Relaxed structures: InSiTe3

Biaxial strain was applied to InSiTe3 in the (0001) plane. Positive strain is tensile. The atoms and the rest of the lattice relaxed, so that the only stress is the imposed one.

InSiTe3 (P-31m), relaxed in HSE06+D3 (VASP):
{"group": "P-31m", "cell": {"a": 7.05, "c": 7.293}, "sites": [["In", "2c", "1/3", "2/3", 0], ["Si", "2e", 0, 0, 0.158], ["Te", "6k", 0, 0.3391, 0.2587]]}

InSiTe3 (P-31m), relaxed in vdW-DF2 (VASP):
{"group": "P-31m", "cell": {"a": 7.422, "c": 7.516}, "sites": [["In", "2c", "1/3", "2/3", 0], ["Si", "2e", 0, 0, 0.1581], ["Te", "6k", 0, 0.3324, 0.2633]]}

InSiTe3 (P-31m), -0.5% biaxial strain in the (0001) plane, relaxed in HSE06+D3 (VASP):
{"group": "P-31m", "cell": {"a": 7.014, "c": 7.322}, "sites": [["In", "2c", "1/3", "2/3", 0], ["Si", "2e", 0, 0, 0.1574], ["Te", "6k", 0, 0.3399, 0.2587]]}

InSiTe3 (P-31m), -0.5% biaxial strain in the (0001) plane, relaxed in rev-vdW-DF2 (Quantum ESPRESSO):
{"group": "P-31m", "cell": {"a": 7.082, "c": 7.15}, "sites": [["In", "2c", "1/3", "2/3", 0], ["Si", "2e", 0, 0, 0.1627], ["Te", "6k", 0, 0.3407, 0.2701]]}

InSiTe3 (P-31m), -0.5% biaxial strain in the (0001) plane, relaxed in r2SCAN+D3(BJ) (VASP):
{"group": "P-31m", "cell": {"a": 7.04, "c": 7.238}, "sites": [["In", "2c", "1/3", "2/3", 0], ["Si", "2e", 0, 0, 0.1594], ["Te", "6k", 0, 0.3394, 0.2628]]}

InSiTe3 (P-31m), -0.5% biaxial strain in the (0001) plane, relaxed in vdW-DF2 (VASP):
{"group": "P-31m", "cell": {"a": 7.385, "c": 7.542}, "sites": [["In", "2c", "1/3", "2/3", 0], ["Si", "2e", 0, 0, 0.1575], ["Te", "6k", 0, 0.3333, 0.263]]}

InSiTe3 (P-31m), +0.5% biaxial strain in the (0001) plane, relaxed in HSE06+D3 (VASP):
{"group": "P-31m", "cell": {"a": 7.085, "c": 7.277}, "sites": [["In", "2c", "1/3", "2/3", 0], ["Si", "2e", 0, 0, 0.1583], ["Te", "6k", 0, 0.3383, 0.2583]]}

InSiTe3 (P-31m), +0.5% biaxial strain in the (0001) plane, relaxed in rev-vdW-DF2 (Quantum ESPRESSO):
{"group": "P-31m", "cell": {"a": 7.153, "c": 7.097}, "sites": [["In", "2c", "1/3", "2/3", 0], ["Si", "2e", 0, 0, 0.1639], ["Te", "6k", 0, 0.339, 0.2703]]}

InSiTe3 (P-31m), +0.5% biaxial strain in the (0001) plane, relaxed in r2SCAN+D3(BJ) (VASP):
{"group": "P-31m", "cell": {"a": 7.11, "c": 7.192}, "sites": [["In", "2c", "1/3", "2/3", 0], ["Si", "2e", 0, 0, 0.1604], ["Te", "6k", 0, 0.3378, 0.2625]]}

InSiTe3 (P-31m), +0.5% biaxial strain in the (0001) plane, relaxed in vdW-DF2 (VASP):
{"group": "P-31m", "cell": {"a": 7.459, "c": 7.49}, "sites": [["In", "2c", "1/3", "2/3", 0], ["Si", "2e", 0, 0, 0.1586], ["Te", "6k", 0, 0.3316, 0.2636]]}

InSiTe3 (P-31m), +1% biaxial strain in the (0001) plane, relaxed in HSE06+D3 (VASP):
{"group": "P-31m", "cell": {"a": 7.12, "c": 7.253}, "sites": [["In", "2c", "1/3", "2/3", 0], ["Si", "2e", 0, 0, 0.1588], ["Te", "6k", 0, 0.3376, 0.2582]]}

InSiTe3 (P-31m), +1% biaxial strain in the (0001) plane, relaxed in rev-vdW-DF2 (Quantum ESPRESSO):
{"group": "P-31m", "cell": {"a": 7.189, "c": 7.068}, "sites": [["In", "2c", "1/3", "2/3", 0], ["Si", "2e", 0, 0, 0.1646], ["Te", "6k", 0, 0.3382, 0.2705]]}

InSiTe3 (P-31m), +1% biaxial strain in the (0001) plane, relaxed in r2SCAN+D3(BJ) (VASP):
{"group": "P-31m", "cell": {"a": 7.146, "c": 7.167}, "sites": [["In", "2c", "1/3", "2/3", 0], ["Si", "2e", 0, 0, 0.161], ["Te", "6k", 0, 0.3371, 0.2625]]}

InSiTe3 (P-31m), +1% biaxial strain in the (0001) plane, relaxed in vdW-DF2 (VASP):
{"group": "P-31m", "cell": {"a": 7.496, "c": 7.461}, "sites": [["In", "2c", "1/3", "2/3", 0], ["Si", "2e", 0, 0, 0.1593], ["Te", "6k", 0, 0.3307, 0.2641]]}

InSiTe3 (P-31m), +1% biaxial strain in the (0001) plane, other dimensions held, relaxed in HSE06+D3 (VASP):
{"group": "P-31m", "cell": {"a": 7.12, "c": 7.303}, "sites": [["In", "2c", "1/3", "2/3", 0], ["Si", "2e", 0, 0, 0.1578], ["Te", "6k", 0, 0.3375, 0.2567]]}

InSiTe3 (P-31m), +1% biaxial strain in the (0001) plane, other dimensions held, relaxed in rev-vdW-DF2 (Quantum ESPRESSO):
{"group": "P-31m", "cell": {"a": 7.189, "c": 7.124}, "sites": [["In", "2c", "1/3", "2/3", 0], ["Si", "2e", 0, 0, 0.1634], ["Te", "6k", 0, 0.3382, 0.2686]]}

InSiTe3 (P-31m), +1% biaxial strain in the (0001) plane, other dimensions held, relaxed in r2SCAN+D3(BJ) (VASP):
{"group": "P-31m", "cell": {"a": 7.146, "c": 7.215}, "sites": [["In", "2c", "1/3", "2/3", 0], ["Si", "2e", 0, 0, 0.16], ["Te", "6k", 0, 0.3371, 0.2611]]}

InSiTe3 (P-31m), +1% biaxial strain in the (0001) plane, other dimensions held, relaxed in vdW-DF2 (VASP):
{"group": "P-31m", "cell": {"a": 7.496, "c": 7.517}, "sites": [["In", "2c", "1/3", "2/3", 0], ["Si", "2e", 0, 0, 0.1582], ["Te", "6k", 0, 0.3307, 0.2624]]}
